Relaxed structures: HfZrVS6

Shear strain was applied to HfZrVS6 between [11-20] and [1-100]. The strain is the decrease of the right angle between them, in hundredths of a radian. Only the atoms relaxed in the strained cells.

HfZrVS6 (P3m1), +2.25% shear strain between [11-20] and [1-100], spin-polarized, relaxed in rev-vdW-DF2 (VASP) (doubtful: the cells may differ in a second way, such as a distortion that only some of them made, so their differences needn't come from the stated change):
9
Lattice="1.7973 3.0733 0 1.7286 -3.0336 0 0 0 -17.1373" pbc="T T T"
Zr 3.525 0.04 -17.053
S 1.762 1.038 -15.532
S 1.754 -0.997 -12.743
V 1.796 3.072 -11.426
S 1.772 1.038 -10.111
S 1.763 -0.998 -7.289
Hf 0 0 -5.795
S 1.763 1.038 -4.302
S 1.764 -0.998 -1.435

HfZrVS6 (P3m1), +4.5% shear strain between [11-20] and [1-100], spin-polarized, relaxed in rev-vdW-DF2 (VASP) (doubtful: the cells may differ in a second way, such as a distortion that only some of them made, so their differences needn't come from the stated change):
9
Lattice="1.8316 3.0931 0 1.6942 -3.0138 0 0 0 -17.1373" pbc="T T T"
Zr 3.513 0.07 -17.058
S 1.75 1.048 -15.537
S 1.702 -1 -12.752
V 0.094 0.109 -11.419
S 1.767 1.039 -10.111
S 1.762 -0.992 -7.282
Hf 1.832 3.08 -5.789
S 1.762 1.045 -4.296
S 1.753 -0.989 -1.441

HfZrVS6 (P3m1), +6.75% shear strain between [11-20] and [1-100], spin-polarized, relaxed in rev-vdW-DF2 (VASP) (doubtful: the cells may differ in a second way, such as a distortion that only some of them made, so their differences needn't come from the stated change):
9
Lattice="1.866 3.1129 0 1.6599 -2.9939 0 0 0 -17.1373" pbc="T T T"
Zr 3.504 0.106 -17.06
S 1.741 1.066 -15.539
S 1.69 -0.988 -12.755
V 0.116 0.11 -11.411
S 1.784 1.062 -10.111
S 1.761 -0.969 -7.283
Hf 1.866 3.105 -5.789
S 1.76 1.07 -4.297
S 1.747 -0.973 -1.442
